Relaxed structures: WMoSe4

In WMoSe4, every Mo atom was replaced by Zr, Nb or Re. Each began in the structure of WMoSe4, and the atoms and the lattice relaxed within its symmetry.

WZrSe4 (P-6m2), held on the lattice of WMoSe4, relaxed in PBE+D3(BJ) (VASP):
{"group": "P-6m2", "cell": {"a": 3.279, "c": 12.759}, "sites": [["Se", "2h", "1/3", "2/3", 0.3564], ["Se", "2i", "2/3", "1/3", 0.1318], ["W", "1c", "1/3", "2/3", 0], ["Zr", "1f", "2/3", "1/3", 0.5]]}
